Relaxed structures: RuNi3Si8

One point defect at a time was put into RuNi3Si8: Si vacancy (site 1 of 2); Ni vacancy (site 2 of 2); Ni interstitial. The perfect cell has 24 atoms. Its lattice was held, and the atoms relaxed.

RuNi3Si8 (Fmmm), relaxed in r2SCAN:
{"group": "Fmmm", "cell": {"a": 7.694, "b": 7.694, "c": 10.852}, "sites": [["Ni", "4a", 0, 0, 0], ["Ni", "8f", 0.25, 0.25, 0.25], ["Ru", "4b", 0, 0, 0.5], ["Si", "16m", 0, 0.2434, 0.1273], ["Si", "16n", 0.2432, 0, 0.127]]}

RuNi3Si8 (Fmmm), relaxed in PBEsol:
{"group": "Fmmm", "cell": {"a": 7.694, "b": 7.695, "c": 10.873}, "sites": [["Ni", "4a", 0, 0, 0], ["Ni", "8f", 0.25, 0.25, 0.25], ["Ru", "4b", 0, 0, 0.5], ["Si", "16m", 0, 0.2436, 0.1272], ["Si", "16n", 0.2435, 0, 0.1272]]}

A neutral Si vacancy (site 1 of 2) in RuNi3Si8 (Fmmm), 24-atom cell, relaxed in r2SCAN:
23
Lattice="-2.7202 2.7202 -5.426 -2.7202 2.7202 5.426 5.4404 5.4404 0" pbc="T T T"
Ru -0.042 5.399 -5.405
Si 1.402 6.842 -4.029
Ni 2.731 5.418 -2.664
Ni -0.022 8.171 -2.664
Si -1.314 1.364 -1.409
Si -4.076 4.126 -1.409
Si -1.326 4.114 -1.404
Si 1.294 4.102 -1.37
Si -1.339 6.734 -1.37
Si 1.318 6.759 -1.373
Ni 0.007 5.448 0.019
Ru 2.701 8.142 0.001
Si -1.334 4.106 1.37
Si 1.346 4.143 1.382
Si 4.113 6.749 1.389
Si -1.297 6.786 1.382
Si 1.325 6.765 1.411
Si 1.309 9.554 1.389
Ni 0.045 2.718 2.656
Ni -2.722 5.486 2.656
Si -1.387 4.054 3.97
Si 1.354 6.794 4.112
Ni -2.691 2.749 5.402

A neutral Si vacancy (site 1 of 2) in RuNi3Si8 (Fmmm), 24-atom cell, relaxed in PBEsol:
23
Lattice="-2.7206 2.7206 -5.4363 -2.7206 2.7206 5.4363 5.4403 5.4403 0" pbc="T T T"
Ru -0.035 5.406 -5.421
Si 1.4 6.841 -4.038
Ni 2.73 5.42 -2.671
Ni -0.022 8.172 -2.671
Si -1.314 1.361 -1.409
Si -4.08 4.127 -1.409
Si -1.33 4.111 -1.418
Si 1.296 4.101 -1.373
Si -1.34 6.737 -1.373
Si 1.317 6.758 -1.373
Ni 0.003 5.444 0.019
Ru 2.703 8.144 -0.001
Si -1.335 4.106 1.373
Si 1.345 4.134 1.386
Si -1.307 6.786 1.386
Si 1.325 6.766 1.411
Si 4.122 6.752 1.39
Si 1.311 9.563 1.39
Ni 0.039 2.721 2.666
Ni -2.72 5.48 2.666
Si -1.387 4.055 3.987
Si 1.357 6.798 4.118
Ni -2.692 2.749 5.414

A neutral Ni vacancy (site 2 of 2) in RuNi3Si8 (Fmmm), 24-atom cell, relaxed in r2SCAN:
{"group": "C222", "cell": {"a": 7.694, "b": 10.852, "c": 7.694}, "sites": [["Ni", "2a", 0, 0, 0], ["Ni", "2c", 0, 0.5, 0.5], ["Ni", "2d", 0, 0, 0.5], ["Ni", "4k", 0.25, 0.25, 0.7395], ["Ru", "4k", 0.25, 0.25, 0.234], ["Si", "8l", 0.0069, 0.1225, 0.7493], ["Si", "8l", 0.0072, 0.3809, 0.7554], ["Si", "8l", 0.2427, 0.3837, 0.9827], ["Si", "8l", 0.2492, 0.1245, 0.4974]]}

A neutral Ni vacancy (site 2 of 2) in RuNi3Si8 (Fmmm), 24-atom cell, relaxed in PBEsol:
{"group": "C222", "cell": {"a": 7.695, "b": 10.873, "c": 7.694}, "sites": [["Ni", "2a", 0, 0, 0], ["Ni", "2c", 0, 0.5, 0.5], ["Ni", "2d", 0, 0, 0.5], ["Ni", "4k", 0.25, 0.25, 0.7399], ["Ru", "4k", 0.25, 0.25, 0.2339], ["Si", "8l", 0.0067, 0.1226, 0.7495], ["Si", "8l", 0.0068, 0.3811, 0.7562], ["Si", "8l", 0.2418, 0.3838, 0.9832], ["Si", "8l", 0.2494, 0.1245, 0.4973]]}

A neutral Ni interstitial in RuNi3Si8 (Fmmm), 24-atom cell, relaxed in r2SCAN:
{"group": "C2/m", "cell": {"a": 7.694, "b": 10.852, "c": 7.694, "beta": 90.0}, "sites": [["Ni", "2c", 0, 0, 0.5], ["Ni", "4g", 0, 0.2561, 0], ["Ni", "4h", 0, 0.242, 0.5], ["Ni", "4i", 0.2475, 0, 0.2534], ["Ru", "4i", 0.2487, 0, 0.7474], ["Si", "8j", 0.0049, 0.1313, 0.2381], ["Si", "8j", 0.0075, 0.3731, 0.747], ["Si", "8j", 0.2372, 0.3679, 0.5049], ["Si", "8j", 0.2477, 0.1261, 0.0076]]}

A neutral Ni interstitial in RuNi3Si8 (Fmmm), 24-atom cell, relaxed in PBEsol:
{"group": "C2/m", "cell": {"a": 7.695, "b": 10.873, "c": 7.694, "beta": 90.0}, "sites": [["Ni", "2c", 0, 0, 0.5], ["Ni", "4g", 0, 0.2565, 0], ["Ni", "4h", 0, 0.2414, 0.5], ["Ni", "4i", 0.2473, 0, 0.2536], ["Ru", "4i", 0.2485, 0, 0.7471], ["Si", "8j", 0.0048, 0.1314, 0.2379], ["Si", "8j", 0.0072, 0.3732, 0.7469], ["Si", "8j", 0.2369, 0.3679, 0.5049], ["Si", "8j", 0.2476, 0.1261, 0.0073]]}
